Relaxed structures: ZrTiTa2Si8

In ZrTiTa2Si8, one Ta atom in 8 (site 2 of 2) was replaced by Nb or Hf. All runs used one cell of 48 atoms, in which the atoms and the lattice relaxed.

Nb substituting for Ta (site 2 of 2) in ZrTiTa2Si8 (Pmm2), 1 in 8, relaxed in r2SCAN:
{"group": "Fmm2", "cell": {"a": 7.193, "b": 14.282, "c": 28.283}, "sites": [["Nb", "4a", 0, 0, 0.1969], ["Si", "4a", 0, 0, 0.0306], ["Si", "4a", 0, 0, 0.3691], ["Si", "4a", 0, 0, 0.5307], ["Si", "4a", 0, 0, 0.8691], ["Si", "8b", 0.25, 0.25, 0.1274], ["Si", "8b", 0.25, 0.25, 0.4752], ["Si", "8c", 0, 0.125, 0.6271], ["Si", "8c", 0, 0.1251, 0.1269], ["Si", "8c", 0, 0.1251, 0.2805], ["Si", "8c", 0, 0.1252, 0.7804], ["Si", "8c", 0, 0.25, 0.8691], ["Si", "8c", 0, 0.25, 0.5305], ["Si", "8d", 0.2498, 0, 0.6272], ["Si", "8d", 0.2499, 0, 0.4753], ["Si", "16e", 0.2499, 0.125, 0.7235], ["Si", "16e", 0.25, 0.125, 0.3688], ["Ta", "4a", 0, 0, 0.697], ["Ta", "8c", 0, 0.2498, 0.1972], ["Ta", "16e", 0.25, 0.1252, 0.0578], ["Ti", "8b", 0.25, 0.25, 0.2981], ["Ti", "8d", 0.2496, 0, 0.7981], ["Zr", "8c", 0, 0.125, 0.945], ["Zr", "8c", 0, 0.125, 0.445]]}

Nb substituting for Ta (site 2 of 2) in ZrTiTa2Si8 (Pmm2), 1 in 8, relaxed in PBEsol:
{"group": "Fmm2", "cell": {"a": 7.184, "b": 14.272, "c": 27.841}, "sites": [["Nb", "4a", 0, 0, 0.1973], ["Si", "4a", 0, 0, 0.0309], ["Si", "4a", 0, 0, 0.3694], ["Si", "4a", 0, 0, 0.5309], ["Si", "4a", 0, 0, 0.8694], ["Si", "8b", 0.25, 0.25, 0.1271], ["Si", "8b", 0.25, 0.25, 0.4735], ["Si", "8c", 0, 0.125, 0.2819], ["Si", "8c", 0, 0.125, 0.1267], ["Si", "8c", 0, 0.1251, 0.6268], ["Si", "8c", 0, 0.1252, 0.7818], ["Si", "8c", 0, 0.25, 0.8694], ["Si", "8c", 0, 0.25, 0.0307], ["Si", "8d", 0.2499, 0, 0.627], ["Si", "8d", 0.2499, 0, 0.4737], ["Si", "16e", 0.25, 0.125, 0.3695], ["Si", "16e", 0.25, 0.1249, 0.7231], ["Ta", "4a", 0, 0, 0.6975], ["Ta", "8c", 0, 0.2498, 0.1976], ["Ta", "16e", 0.2499, 0.1252, 0.5565], ["Ti", "8b", 0.25, 0.25, 0.2982], ["Ti", "8d", 0.2496, 0, 0.7982], ["Zr", "8c", 0, 0.1249, 0.9458], ["Zr", "8c", 0, 0.125, 0.4458]]}

Hf substituting for Ta (site 2 of 2) in ZrTiTa2Si8 (Pmm2), 1 in 8, relaxed in r2SCAN:
{"group": "Fmm2", "cell": {"a": 7.2, "b": 14.31, "c": 28.324}, "sites": [["Hf", "4a", 0, 0, 0.1984], ["Si", "4a", 0, 0, 0.0308], ["Si", "4a", 0, 0, 0.3691], ["Si", "4a", 0, 0, 0.5307], ["Si", "4a", 0, 0, 0.8692], ["Si", "8b", 0.25, 0.25, 0.127], ["Si", "8b", 0.25, 0.25, 0.4748], ["Si", "8c", 0, 0.1252, 0.6266], ["Si", "8c", 0, 0.1254, 0.1262], ["Si", "8c", 0, 0.1257, 0.7817], ["Si", "8c", 0, 0.1257, 0.2798], ["Si", "8c", 0, 0.2499, 0.0301], ["Si", "8c", 0, 0.2499, 0.8696], ["Si", "8d", 0.2494, 0, 0.6264], ["Si", "8d", 0.2499, 0, 0.4755], ["Si", "16e", 0.2465, 0.1266, 0.7241], ["Si", "16e", 0.2499, 0.1249, 0.8692], ["Ta", "4a", 0, 0, 0.6965], ["Ta", "8c", 0, 0.2495, 0.1966], ["Ta", "16e", 0.2489, 0.1258, 0.5569], ["Ti", "8b", 0.25, 0.25, 0.2989], ["Ti", "8d", 0.2489, 0, 0.7985], ["Zr", "8c", 0, 0.1248, 0.4452], ["Zr", "8c", 0, 0.125, 0.9453]]}

Hf substituting for Ta (site 2 of 2) in ZrTiTa2Si8 (Pmm2), 1 in 8, relaxed in PBEsol:
{"group": "Fmm2", "cell": {"a": 7.191, "b": 14.302, "c": 27.878}, "sites": [["Hf", "4a", 0, 0, 0.1988], ["Si", "4a", 0, 0, 0.0311], ["Si", "4a", 0, 0, 0.3694], ["Si", "4a", 0, 0, 0.5309], ["Si", "4a", 0, 0, 0.8696], ["Si", "8b", 0.25, 0.25, 0.1267], ["Si", "8b", 0.25, 0.25, 0.4732], ["Si", "8c", 0, 0.1252, 0.6264], ["Si", "8c", 0, 0.1253, 0.126], ["Si", "8c", 0, 0.1255, 0.2813], ["Si", "8c", 0, 0.1257, 0.783], ["Si", "8c", 0, 0.2498, 0.0303], ["Si", "8c", 0, 0.2499, 0.8699], ["Si", "8d", 0.2494, 0, 0.6262], ["Si", "8d", 0.2499, 0, 0.4738], ["Si", "16e", 0.2467, 0.1264, 0.7236], ["Si", "16e", 0.2499, 0.1249, 0.8698], ["Ta", "4a", 0, 0, 0.697], ["Ta", "8c", 0, 0.2493, 0.1971], ["Ta", "16e", 0.2488, 0.1258, 0.5557], ["Ti", "8b", 0.25, 0.25, 0.299], ["Ti", "8d", 0.2487, 0, 0.7985], ["Zr", "8c", 0, 0.1248, 0.4459], ["Zr", "8c", 0, 0.1249, 0.9461]]}
